Relaxed structures: KZn2BO3Br2

In KZn2BO3Br2, one O atom in 12 was replaced by S or As. All runs used one cell of 36 atoms, in which the atoms and the lattice relaxed.

KZn2BO3Br2 (R32), relaxed in HSE06:
{"group": "R32", "cell": {"a": 4.976, "c": 28.754}, "sites": [["B", "3b", 0, 0, 0.5], ["Br", "6c", 0, 0, 0.2757], ["K", "3a", 0, 0, 0], ["O", "9e", 0, 0.7243, 0.5], ["Zn", "6c", 0, 0, 0.1917]]}

S substituting for O in KZn2BO3Br2 (R32), 1 in 12, relaxed in HSE06:
36
Lattice="10.0843 0.0404 0.1318 5.0785 8.6958 0.1308 -4.9361 -2.8411 9.4076" pbc="T T T"
K 0.013 -0.018 0.109
K 2.494 4.261 0.071
K 10.179 8.489 0.563
Br 9.769 5.265 1.614
Br 5.076 5.739 1.741
Br 2.543 1.429 1.789
Br 7.646 1.658 1.769
Zn 9.991 5.676 4.005
S 11.245 7.566 3.952
Zn 5.224 5.855 4.144
Zn 2.597 1.559 4.198
Zn 7.643 1.61 4.186
B -2.239 -1.325 4.468
O 1.188 -1.366 4.736
O -1.631 -0.137 4.682
B 2.558 -1.372 4.805
O 3.753 3.015 4.848
O 3.392 6.164 4.841
O 3.211 -0.168 4.914
O 5.832 1.845 4.938
B 0.091 2.962 4.875
B 5.131 3.018 4.915
O 10.86 4.196 4.938
O 8.302 6.119 4.905
O 0.8 1.792 4.959
O 8.8 3.005 4.975
O 5.825 4.204 4.962
Zn 5.077 0.09 5.44
Zn 0.115 0.056 5.543
Zn 2.594 4.481 5.495
Zn 7.635 4.435 5.683
Br 5.251 -0.095 7.824
Br -0.017 -0.19 7.929
Br 2.64 4.479 7.913
Br 7.71 4.426 8.094
K 2.486 1.418 9.169

S substituting for O in KZn2BO3Br2 (R32), 1 in 12, relaxed in PBEsol:
36
Lattice="10.0537 0.0407 0.1494 5.0636 8.6724 0.1307 -4.9 -2.8415 9.0994" pbc="T T T"
K 0.005 -0.029 0.143
K 2.481 4.254 0.081
K 10.139 8.434 0.583
Br 9.713 5.201 1.541
Br 5.074 5.687 1.636
Br 2.533 1.419 1.7
Br 7.594 1.666 1.656
S 11.216 7.55 3.773
Zn 9.984 5.673 3.886
Zn 7.63 1.618 4.039
Zn 5.219 5.838 4.007
Zn 2.603 1.556 4.076
B -2.228 -1.316 4.291
O -1.611 -0.122 4.495
O 1.189 -1.354 4.57
B 2.563 -1.364 4.665
B 0.104 2.959 4.735
O 3.745 3.01 4.711
O 3.389 6.148 4.689
O 3.219 -0.156 4.794
O 0.818 1.787 4.84
O 5.832 1.834 4.799
B 5.127 3.012 4.78
O 8.778 2.996 4.834
O 5.82 4.204 4.836
O 10.842 4.201 4.821
O 8.298 6.101 4.774
Zn 5.093 0.073 5.266
Zn 2.599 4.478 5.344
Zn 0.115 0.054 5.378
Zn 7.627 4.425 5.531
Br 5.287 -0.13 7.62
Br -0.031 -0.242 7.725
Br 2.665 4.48 7.731
Br 7.721 4.407 7.912
K 2.499 1.391 8.775

S substituting for O in KZn2BO3Br2 (R32), 1 in 12, relaxed in r2SCAN:
36
Lattice="10.042 0.0479 0.1643 5.0642 8.6714 0.1324 -4.8847 -2.8505 9.2238" pbc="T T T"
K 2.473 4.241 0.1
K 0 -0.04 0.152
K 10.13 8.433 0.616
Br 9.666 5.186 1.6
Br 7.586 1.699 1.707
Br 5.083 5.662 1.684
Br 2.511 1.409 1.774
S 11.219 7.542 3.826
Zn 9.974 5.663 3.95
Zn 7.633 1.635 4.103
Zn 5.232 5.837 4.065
Zn 2.606 1.559 4.16
B -2.214 -1.313 4.339
O -1.605 -0.12 4.542
O 1.196 -1.349 4.629
B 2.565 -1.359 4.743
O 3.402 6.157 4.749
B 0.115 2.96 4.808
O 3.753 3.014 4.782
O 3.218 -0.155 4.883
O 0.823 1.791 4.932
O 5.834 1.84 4.871
B 5.132 3.016 4.853
O 8.781 3.008 4.91
O 5.823 4.205 4.91
O 10.842 4.204 4.898
O 8.299 6.109 4.859
Zn 5.099 0.076 5.329
Zn 0.112 0.052 5.446
Zn 2.609 4.489 5.411
Zn 7.626 4.432 5.618
Br 5.33 -0.165 7.689
Br -0.039 -0.278 7.8
Br 2.686 4.481 7.811
Br 7.721 4.397 8.011
K 2.518 1.368 8.854

As substituting for O in KZn2BO3Br2 (R32), 1 in 12, spin-polarized, relaxed in HSE06:
36
Lattice="10.1476 0.0885 0.2204 5.1511 8.6262 0.1169 -4.9047 -2.895 9.3846" pbc="T T T"
K -0.048 -0.034 0.176
K 12.61 4.312 0.386
K 10.115 8.429 0.476
Br 9.729 5.086 1.738
Br 5.196 5.643 1.816
Br 2.494 1.399 1.857
Br 7.645 1.721 1.857
As 11.568 7.484 3.483
Zn 10.014 5.677 4.098
Zn 5.34 5.784 4.216
Zn 2.658 1.542 4.263
Zn 7.759 1.683 4.275
B -2.146 -1.276 4.415
O -1.577 -0.086 4.712
O 1.208 -1.34 4.823
B 2.574 -1.352 4.904
O 5.895 1.762 4.938
B 0.159 2.968 4.917
O 3.832 2.987 4.875
O 3.508 6.149 4.914
O 3.27 -0.174 4.974
B 5.207 2.948 4.959
O 10.985 4.255 5.046
O 8.373 6.061 5.038
O 0.873 1.807 5.052
O 8.93 3.046 5.078
O 5.919 4.126 5.057
Zn 5.213 -0.09 5.319
Zn 2.668 4.468 5.507
Zn 0.135 0.087 5.623
Zn 7.701 4.395 5.83
Br 5.428 -0.248 7.74
Br 2.685 4.375 7.929
Br 0.005 -0.199 8
Br 7.791 4.349 8.225
K 2.626 1.294 9.061

As substituting for O in KZn2BO3Br2 (R32), 1 in 12, spin-polarized, relaxed in PBEsol:
36
Lattice="10.1272 0.0591 0.209 5.1179 8.5768 0.0564 -4.8882 -2.9298 9.1077" pbc="T T T"
K -0.067 -0.054 0.189
K 12.59 4.261 0.344
K 10.081 8.438 0.372
Br 5.192 5.557 1.642
Br 2.467 1.369 1.732
Br 7.603 1.71 1.715
Br 9.76 4.947 1.705
As 11.49 7.432 3.22
Zn 5.299 5.704 4.012
Zn 10.034 5.675 4.027
Zn 2.63 1.492 4.104
Zn 7.724 1.612 4.102
B -2.166 -1.324 4.225
O -1.585 -0.125 4.517
O 1.191 -1.369 4.657
O 3.799 2.925 4.709
O 3.47 6.059 4.69
B 2.56 -1.379 4.775
O 3.254 -0.192 4.849
O 5.877 1.701 4.784
B 0.134 2.929 4.773
B 5.179 2.888 4.789
O 0.858 1.764 4.889
O 8.881 2.964 4.91
O 5.888 4.074 4.876
O 10.936 4.198 4.938
O 8.339 5.988 4.884
Zn 5.202 -0.151 5.117
Zn 2.652 4.406 5.333
Zn 0.111 0.052 5.437
Zn 7.666 4.32 5.629
Br 5.473 -0.358 7.506
Br 2.701 4.326 7.725
Br 0.028 -0.22 7.788
Br 7.749 4.25 8.001
K 2.71 1.236 8.674

As substituting for O in KZn2BO3Br2 (R32), 1 in 12, spin-polarized, relaxed in r2SCAN:
36
Lattice="10.0999 0.0914 0.3009 5.1304 8.5878 0.1286 -4.803 -2.9153 9.161" pbc="T T T"
K -0.096 -0.066 0.225
K 10.002 8.336 0.528
K 12.513 4.305 0.561
Br 9.545 5.028 1.737
Br 7.506 1.721 1.823
Br 5.207 5.545 1.774
Br 2.426 1.356 1.858
As 11.589 7.401 3.427
Zn 10.018 5.647 4.035
Zn 5.384 5.76 4.146
Zn 2.703 1.531 4.233
Zn 7.768 1.696 4.215
B -2.074 -1.261 4.286
O -1.499 -0.062 4.544
O 1.261 -1.318 4.723
B 0.218 2.96 4.818
O 3.865 2.985 4.791
O 3.558 6.14 4.849
B 2.625 -1.337 4.859
O 5.924 1.751 4.908
B 5.237 2.939 4.905
O 3.323 -0.159 4.971
O 0.932 1.81 5.038
O 8.943 3.04 5.008
O 5.949 4.119 5.013
O 11 4.248 4.992
O 8.406 6.039 5.02
Zn 5.282 -0.119 5.22
Zn 2.705 4.468 5.402
Zn 0.166 0.087 5.525
Zn 7.722 4.375 5.777
Br 5.568 -0.346 7.623
Br 2.708 4.312 7.801
Br -0.008 -0.296 7.866
Br 7.829 4.28 8.152
K 2.708 1.174 8.683
